Relaxed structures: SiO2

One point defect at a time was put into SiO2: O vacancy (site 1 of 4); Si vacancy (site 2 of 2). The perfect cell has 36 atoms. Its lattice was held, and the atoms relaxed.

A neutral O vacancy (site 1 of 4) in SiO2 (Pmma), 36-atom cell, relaxed in HSE06:
{"group": "C2/m", "cell": {"a": 10.471, "b": 14.995, "c": 9.634, "beta": 122.92}, "sites": [["O", "2b", 0, 0.5, 0], ["O", "4h", 0, 0.1164, 0.5], ["O", "4h", 0, 0.3781, 0.5], ["O", "4i", 0.2403, 0, 0.0059], ["O", "8j", 0.0028, 0.0867, 0.2223], ["O", "8j", 0.0161, 0.4111, 0.7765], ["O", "8j", 0.0377, 0.2477, 0.3413], ["O", "8j", 0.2475, 0.3734, 0.4935], ["Si", "4i", 0.0539, 0, 0.9012], ["Si", "4i", 0.0744, 0.5, 0.8895], ["Si", "8j", 0.0677, 0.3523, 0.3897], ["Si", "8j", 0.0715, 0.1435, 0.3919]]}

A neutral O vacancy (site 1 of 4) in SiO2 (Pmma), 36-atom cell, relaxed in PBEsol:
{"group": "C2/m", "cell": {"a": 10.514, "b": 14.983, "c": 9.691, "beta": 122.85}, "sites": [["O", "2b", 0, 0.5, 0], ["O", "4h", 0, 0.114, 0.5], ["O", "4h", 0, 0.3807, 0.5], ["O", "4i", 0.2403, 0, 0.0057], ["O", "8j", 0.0027, 0.0873, 0.2218], ["O", "8j", 0.0165, 0.4105, 0.7773], ["O", "8j", 0.0377, 0.2478, 0.3438], ["O", "8j", 0.2474, 0.3749, 0.4933], ["Si", "4i", 0.0539, 0, 0.9012], ["Si", "4i", 0.0744, 0.5, 0.8896], ["Si", "8j", 0.0679, 0.353, 0.3906], ["Si", "8j", 0.0718, 0.1428, 0.3929]]}

A neutral O vacancy (site 1 of 4) in SiO2 (Pmma), 36-atom cell, relaxed in r2SCAN:
{"group": "C2/m", "cell": {"a": 10.479, "b": 14.89, "c": 9.664, "beta": 122.83}, "sites": [["O", "2b", 0, 0.5, 0], ["O", "4h", 0, 0.1135, 0.5], ["O", "4h", 0, 0.3814, 0.5], ["O", "4i", 0.2402, 0, 0.0052], ["O", "8j", 0.0025, 0.0873, 0.2219], ["O", "8j", 0.0166, 0.4105, 0.7773], ["O", "8j", 0.0398, 0.2478, 0.3471], ["O", "8j", 0.2474, 0.3759, 0.4933], ["Si", "4i", 0.054, 0, 0.9014], ["Si", "4i", 0.0747, 0.5, 0.89], ["Si", "8j", 0.0682, 0.3536, 0.391], ["Si", "8j", 0.0721, 0.1423, 0.3934]]}

A neutral Si vacancy (site 2 of 2) in SiO2 (Pmma), 36-atom cell, spin-polarized, relaxed in HSE06:
35
Lattice="5.2357 7.4974 0 5.2357 -7.4974 0 -5.2357 0 -8.0868" pbc="T T T"
O -0.01 0.007 -7.931
O 2.628 0.007 -7.931
Si -3.927 -0.217 -7.462
Si 1.309 -0.11 -7.03
O 1.309 -6.274 -6.664
O 1.309 5.975 -6.519
O 1.309 -1.519 -6.243
O 1.309 1.064 -5.941
O 1.309 3.588 -5.434
Si 1.309 5.174 -5.134
O 1.309 -3.761 -4.767
Si 1.309 2.129 -4.76
Si 1.309 -2.113 -4.747
O 5.218 -1.971 -4.302
O 2.636 5.526 -4.302
O 2.828 -5.67 -4.145
O 5.025 1.827 -4.145
O -0.022 -1.643 -3.969
O 2.64 -1.643 -3.969
O 0.043 1.906 -3.792
O 2.574 1.906 -3.792
Si 4.015 -2.09 -3.25
Si 3.838 5.407 -3.25
Si 3.934 -5.184 -3.022
Si 3.92 2.314 -3.022
O 3.871 -3.607 -2.701
O 3.982 3.89 -2.701
O 4.332 -1.108 -2.028
O 3.522 6.389 -2.028
O 3.798 -5.987 -1.634
O 4.055 1.511 -1.634
Si 4.064 0.047 -0.945
Si 9.025 0.047 -0.945
O 2.641 -0.245 -0.263
O 5.212 7.253 -0.263

A neutral Si vacancy (site 2 of 2) in SiO2 (Pmma), 36-atom cell, spin-polarized, relaxed in PBEsol:
35
Lattice="5.2572 7.4913 0 5.2572 -7.4913 0 -5.2572 0 -8.1411" pbc="T T T"
O -0.01 -0.034 -7.962
O 2.639 -0.034 -7.962
Si -3.943 -0.272 -7.556
Si 1.314 -0.164 -7.042
O 1.314 -6.377 -6.687
O 1.314 5.844 -6.687
O 1.314 -1.586 -6.246
O 1.314 1.02 -5.946
O 1.314 3.556 -5.388
Si 1.314 5.169 -5.22
O 1.314 -3.91 -4.997
Si 1.314 -2.256 -4.76
Si 1.314 2.076 -4.739
O 5.229 -1.881 -4.429
O 2.656 5.611 -4.429
O 2.615 -5.394 -4.013
O 5.27 2.097 -4.013
O -0.001 -1.762 -3.948
O 2.629 -1.762 -3.948
O -0.01 1.84 -3.815
O 2.638 1.84 -3.815
Si 4.086 -2.06 -3.301
Si 3.8 5.431 -3.301
Si 3.922 -5.119 -3.022
Si 3.964 2.373 -3.022
O 4.107 -3.552 -2.66
O 3.779 3.94 -2.66
O 4.4 -1.023 -2.113
O 3.485 6.468 -2.113
O 3.768 -5.938 -1.627
O 4.118 1.553 -1.627
Si 4.11 0.067 -0.961
Si 9.033 0.067 -0.961
O 2.658 -0.254 -0.318
O 5.228 7.237 -0.318

A neutral Si vacancy (site 2 of 2) in SiO2 (Pmma), 36-atom cell, spin-polarized, relaxed in r2SCAN:
35
Lattice="5.2396 7.4448 0 5.2396 -7.4448 0 -5.2396 0 -8.1199" pbc="T T T"
O -0.01 -0.021 -7.947
O 2.63 -0.021 -7.947
Si -3.93 -0.255 -7.527
Si 1.31 -0.151 -7.039
O 1.31 -6.3 -6.665
O 1.31 5.844 -6.631
O 1.31 -1.567 -6.257
O 1.31 1.017 -5.937
O 1.31 3.535 -5.369
Si 1.31 5.141 -5.187
O 1.31 -3.811 -4.778
Si 1.31 -2.163 -4.753
Si 1.31 2.059 -4.733
O 5.218 -1.886 -4.386
O 2.641 5.558 -4.386
O 2.804 -5.522 -4.141
O 5.056 1.923 -4.141
O -0.015 -1.661 -3.976
O 2.635 -1.661 -3.976
O 0.032 1.816 -3.773
O 2.587 1.816 -3.773
Si 4.05 -2.036 -3.294
Si 3.809 5.408 -3.294
Si 3.942 -5.122 -3.013
Si 3.917 2.323 -3.013
O 3.99 -3.544 -2.704
O 3.87 3.901 -2.704
O 4.368 -1.035 -2.085
O 3.492 6.41 -2.085
O 3.763 -5.899 -1.612
O 4.097 1.546 -1.612
Si 4.086 0.066 -0.95
Si 9.013 0.066 -0.95
O 2.646 -0.243 -0.3
O 5.213 7.201 -0.3
